Relaxed structures: Bi3Sb3Se4Te5

One point defect at a time was put into a sheet of Bi3Sb3Se4Te5: Se vacancy (next to 2 Bi and 4 Sb); Se-on-Te antisite (site 5 of 5). The perfect cell has 30 atoms. Its lattice was held, and the atoms relaxed.

A sheet of Bi3Sb3Se4Te5, relaxed in LDA:
30
Lattice="10.9847 0.0016 0 -1.568 8.1478 0 0 0 20.2318" pbc="T T F"
Te 4.846 0.933 6.525
Te 0.661 2.239 6.494
Te 4.062 5.007 6.525
Te -0.123 6.313 6.494
Se 7.831 3.619 6.827
Se 7.047 7.693 6.827
Bi 2.364 0.456 8.217
Bi 1.58 4.53 8.217
Sb 9.357 1.802 8.294
Sb 5.569 3.185 8.27
Sb 8.573 5.876 8.294
Sb 4.785 7.259 8.27
Se 10.181 4.073 10.027
Se 9.397 8.146 10.027
Se 7.053 1.357 10.085
Se 3.159 2.72 10.061
Se 6.269 5.431 10.085
Se 2.375 6.794 10.061
Sb 4.691 0.901 11.86
Bi 0.799 2.265 11.867
Bi 7.836 3.619 11.917
Sb 3.907 4.975 11.86
Bi 0.015 6.339 11.867
Bi 7.052 7.693 11.917
Te 2.421 0.467 13.635
Te 5.4 3.151 13.611
Te 1.637 4.541 13.635
Te 4.616 7.225 13.611
Te 9.436 1.816 13.701
Te 8.652 5.89 13.701

A neutral Se vacancy (next to 2 Bi and 4 Sb) in a sheet of Bi3Sb3Se4Te5, 30-atom cell, relaxed in LDA:
29
Lattice="10.9847 0.0016 0 -1.568 8.1478 0 0 0 20.2318" pbc="T T F"
Te -0.1 6.308 6.505
Te 4.879 0.942 6.571
Te 0.61 2.23 6.576
Te 4.136 5.032 6.711
Se 7.831 3.605 6.842
Se 7.042 7.71 6.841
Bi 2.368 0.462 8.229
Bi 1.582 4.521 8.25
Sb 8.581 5.884 8.286
Sb 9.241 1.779 8.36
Sb 5.658 3.114 8.363
Sb 4.839 7.36 8.367
Se 10.153 4.062 10.018
Se 9.387 8.148 10.008
Se 3.165 2.717 10.073
Se 6.276 5.432 10.089
Se 2.397 6.801 10.072
Bi 0.783 2.272 11.834
Bi 7.796 3.534 11.824
Bi 0.013 6.327 11.801
Bi 6.995 7.756 11.821
Sb 4.741 0.911 11.85
Sb 3.91 4.976 11.85
Te 8.573 5.873 13.539
Te 2.456 0.463 13.55
Te 5.413 3.152 13.601
Te 1.618 4.547 13.607
Te 4.639 7.231 13.593
Te 9.419 1.809 13.667

A neutral Se-on-Te antisite (site 5 of 5) in a sheet of Bi3Sb3Se4Te5, 30-atom cell, relaxed in LDA:
30
Lattice="10.9847 0.0016 0 -1.568 8.1478 0 0 0 20.2318" pbc="T T F"
Te 4.855 0.93 6.535
Te 0.65 2.235 6.493
Te 4.068 5.013 6.534
Te -0.132 6.313 6.495
Se 7.836 3.62 6.836
Se 7.054 7.695 6.839
Bi 2.361 0.456 8.214
Bi 1.574 4.528 8.214
Sb 9.355 1.803 8.31
Sb 5.574 3.186 8.282
Sb 8.571 5.876 8.307
Sb 4.788 7.26 8.286
Se 9.393 8.145 10.038
Se 7.049 1.363 10.095
Se 3.156 2.726 10.052
Se 10.196 4.075 10.057
Se 6.28 5.426 10.1
Se 2.373 6.788 10.052
Sb 4.644 0.893 11.859
Bi 0.825 2.248 11.87
Bi 7.84 3.615 11.941
Sb 3.907 4.974 11.877
Bi 0.029 6.364 11.872
Bi 7.041 7.696 11.937
Se 2.436 0.47 13.383
Te 5.379 3.137 13.619
Te 1.643 4.542 13.644
Te 4.588 7.229 13.62
Te 9.457 1.808 13.713
Te 8.662 5.904 13.71
